Computed properties of MnFeNi2 (Pmmm)

This crystal was built from MnFePt2 (Pmmm; itself made from NiFe by substitution) by replacing Pt by Ni.

PBEsol: plane-wave DFT (VASP), gave the structure
r2SCAN: meta-GGA DFT (VASP), at the PBEsol geometry

Computing times, on virtual CPUs of a shared server
Method | k-points | One run
PBEsol (VASP) | 9×9×7 | 3.3 min on 6 CPUs
r2SCAN (VASP) | 9×9×7 | 6.5 min on 8 CPUs
One run is the wall time to compute the 8-atom cell from scratch, at fixed geometry with those k-points, plus any analysis of its bands, orbitals and charges, which differs between methods.

The density of states is a broadened average over interpolated bands, and can be 20% or more from the value at the Fermi level itself. The formation energy's elemental references include antiferromagnetic fcc Mn. Bulk MnFeNi2 was computed with one antiparallel order, which can lower its symmetry. At its relaxed geometry under PBEsol, the parallel order ends about 125 meV per magnetic atom higher, and no other order was tried.

{"space_group": "Pmmm (No. 47)", "abc_angstrom": [2.478, 3.533, 4.949], "angles": [90, 90, 90], "sites": [["Mn", "1c", 0, 0, 0.5], ["Fe", "1a", 0, 0, 0], ["Ni", "2t", 0.5, 0.5, 0.2467]]}

Formation energy (eV/atom): PBEsol gives −0.043
Volume per atom (Å³): PBEsol gives 10.83
Density of states within 0.4 eV of E_F (states/eV per atom): PBEsol gives 0.96, r2SCAN gives 0.57

It has no band gap in PBEsol, and the states at the Fermi level are mainly Fe d and Ni d. The machine-learned potential PET-OMat-S has no result, as it relaxes the crystal to another structure.